Relaxed structures: V3Cr3Ga2

Shear strain was applied to V3Cr3Ga2 between [001] and [010]. The strain is the decrease of the right angle between them, in hundredths of a radian. Only the atoms relaxed in the strained cells.

V3Cr3Ga2 (Pmm2), +1.12% shear strain between [001] and [010], relaxed in PBE (VASP):
{"group": "Pm", "cell": {"a": 4.666, "b": 4.695, "c": 4.701, "beta": 90.64}, "sites": [["Cr", "1a", 0.7508, 0, 0.4975], ["Cr", "1b", 0.0011, 0.5, 0.762], ["Cr", "1b", 0.998, 0.5, 0.2379], ["Ga", "1a", 0.9991, 0, 0.9996], ["Ga", "1b", 0.5025, 0.5, 0.5003], ["V", "1a", 0.2465, 0, 0.502], ["V", "2c", 0.501, 0.2495, 0.0004]]}

V3Cr3Ga2 (Pmm2), +2.25% shear strain between [001] and [010], relaxed in PBE (VASP):
{"group": "Pm", "cell": {"a": 4.666, "b": 4.695, "c": 4.701, "beta": 91.29}, "sites": [["Cr", "1a", 0.7506, 0, 0.4953], ["Cr", "1b", 0.0027, 0.5, 0.7619], ["Cr", "1b", 0.9966, 0.5, 0.2379], ["Ga", "1a", 0.9991, 0, 0.9992], ["Ga", "1b", 0.5026, 0.5, 0.5006], ["V", "1a", 0.2465, 0, 0.5037], ["V", "2c", 0.501, 0.2495, 0.0007]]}

V3Cr3Ga2 (Pmm2), +3.38% shear strain between [001] and [010], relaxed in PBE (VASP):
{"group": "Pm", "cell": {"a": 4.666, "b": 4.695, "c": 4.701, "beta": 91.94}, "sites": [["Cr", "1a", 0.7503, 0, 0.4935], ["Cr", "1b", 0.0041, 0.5, 0.7618], ["Cr", "1b", 0.9952, 0.5, 0.238], ["Ga", "1a", 0.999, 0, 0.9988], ["Ga", "1b", 0.5026, 0.5, 0.5008], ["V", "1a", 0.2467, 0, 0.5051], ["V", "2c", 0.501, 0.2495, 0.001]]}
